Trigonal In5AlAs3Bi3 from first principles

In5AlAs3Bi3 was derived from In5AlAs3Sb3 (P3m1; itself made from InAs by substitution) by replacing Sb by Bi.

The geometry is from r2SCAN (our DFT code, 500 eV cutoff) under symmetry constraints. Values from PBEsol (our DFT code) and the machine-learned potential PET-MAD-S 1.6 follow a separate relaxation.

Computing times, on virtual CPUs of a shared AMD EPYC server
Method | k-points | One run
r2SCAN (our DFT code) | 7×7×1 | 58 s on 1 CPU
r2SCAN (VASP) | 7×7×1 | not given
PBEsol (our DFT code) | 7×7×1 | 34 s on 1 CPU
r2SCAN+rVV10 (our DFT code) | 7×7×1 | 25 s on 1 CPU
HSEsol (VASP) | 4×4×1 | not given
PET-MAD-S 1.6 | n/a | under 1 s on 1 CPU
One run is the wall time to compute the 12-atom cell from scratch, at fixed geometry with those k-points, plus any analysis of its bands, orbitals and charges, which differs between methods.

data_In5AlAs3Bi3
_symmetry_space_group_name_H-M 'P3m1'
_symmetry_Int_Tables_number 156
_cell_length_a 4.499
_cell_length_b 4.499
_cell_length_c 22.104
_cell_angle_alpha 90
_cell_angle_beta 90
_cell_angle_gamma 120
loop_
_atom_site_label
_atom_site_fract_x
_atom_site_fract_y
_atom_site_fract_z
Al1 0.3333 0.6667 0.0481
As1 0.3333 0.6667 0.1595
As2 0 0 0.4992
As3 0.6667 0.3333 0.8388
In1 0.6667 0.3333 0.1957
In2 0 0 0.3796
In3 0.3333 0.6667 0.5346
In4 0.6667 0.3333 0.7193
In5 0 0 0.8747
Bi1 0 0 0.0068
Bi2 0.6667 0.3333 0.3273
Bi3 0.3333 0.6667 0.6665

Formation energy (eV/atom): r2SCAN gives −0.193, PBEsol gives −0.034, PET-MAD-S 1.6 gives −0.195
Volume per atom (Å³): r2SCAN gives 32.28, PBEsol gives 31.87, PET-MAD-S 1.6 gives 32.17
Bulk modulus (GPa): PBEsol gives 45, PET-MAD-S 1.6 gives 45
Shear modulus (GPa): PBEsol gives 17, PET-MAD-S 1.6 gives 21

It has no band gap in r2SCAN. The hybrid HSE06 in our DFT code has no result, as its electronic state failed the program's own checks. The hybrid HSEsol in our DFT code has no result, as its electronic state failed the program's own checks.

At 0 K, r2SCAN finds no imaginary vibration at the zone centre.